Orthorhombic Sr2CaMgO4 from first principles

Sr2CaMgO4 was built from Ca3MgO4 (Cmmm) by replacing 66.7% of the Ca by Sr in an ordered pattern.

r2SCAN: meta-GGA DFT (our DFT code), gave the structure
HSE06: hybrid DFT (our DFT code), at the r2SCAN geometry
PBEsol: plane-wave DFT (our DFT code), relaxed for itself

Computing times, on virtual CPUs of a shared AMD EPYC server
Method | k-points | One run
r2SCAN (our DFT code) | 5×5×8 | 36 s on 1 CPU
PBEsol (our DFT code) | 5×5×8 | 24 s on 1 CPU
r2SCAN (our DFT code, second run) | 5×5×8 | 23 s on 1 CPU
HSE06 (our DFT code) | 3×3×5 | 31 s on 1 CPU
RPA@r2SCAN (VASP) | n/a | not given
HSE06+BSE (VASP) | 4×4×7 | not given
One run is the wall time to compute the 8-atom cell from scratch, at fixed geometry with those k-points, plus any analysis of its bands, orbitals and charges, which differs between methods. The time of a method with +BSE in its name includes its semilocal bands and screening, but not the run whose gap it borrows. The RPA's time for a cell covers about twenty starts of its program, on the primitive cell and several k-meshes, which count as one run.

A machine-learned potential finds that this structure, once disturbed, distorts and gains at least 23 meV per atom.

data_Sr2CaMgO4
_symmetry_space_group_name_H-M 'Cmmm'
_symmetry_Int_Tables_number 65
_cell_length_a 6.942
_cell_length_b 9.725
_cell_length_c 3.498
_cell_angle_alpha 90
_cell_angle_beta 90
_cell_angle_gamma 90
loop_
_atom_site_label
_atom_site_fract_x
_atom_site_fract_y
_atom_site_fract_z
O1 0.2417 0 0.5
O2 0 0.2776 0
Mg1 0 0.5 0
Ca1 0 0 0
Sr1 0.25 0.25 0.5

Sr has 6 O at 2.43 to 2.48 Å; Ca has 6 O at 2.42 to 2.70 Å; Mg has 6 O at 2.16 to 2.50 Å.

Property | r2SCAN | HSE06 | PBEsol
Band gap (eV) | 3.85 | 4.70 | 3.11
Formation energy (eV/atom) | −2.820 | n/a | −2.666
Volume per atom (Å³) | 14.76 | n/a | 14.52
Bulk modulus (GPa) | n/a | n/a | 99
Harmonic-mean electron mass (m_e) | 0.360 | n/a | 0.336
Harmonic-mean hole mass (m_e) | 1.06 | n/a | 1.01

In r2SCAN the gap is indirect; the valence edge is mainly O p. Excitons were added by the Bethe-Salpeter equation (HSE06+BSE, in VASP), on PBEsol bands moved rigidly to the gap of HSE06. The equation's k-mesh and limited bands can put its refractive index 5% off, or 10% near the absorption edge. HSE06's gap is often 1 to 3 eV too narrow in a wide-gap crystal, and about 1 eV in a thin film, which puts the excitons too low by as much, and an index up to 15% too high. In HSE06+BSE, the mean refractive index at 589 nm is 2.06.

At 0 K, r2SCAN finds it unstable, with imaginary vibration at the zone centre (down to 158i cm⁻¹). The RPA's numerical error is about 5 meV per atom in a crystal with a clear gap and 15 in one without, or at times three times that, so it doesn't resolve smaller differences. In RPA@r2SCAN (VASP), at the r2SCAN geometry, this crystal's formation energy from the elements is −2.882 eV/atom.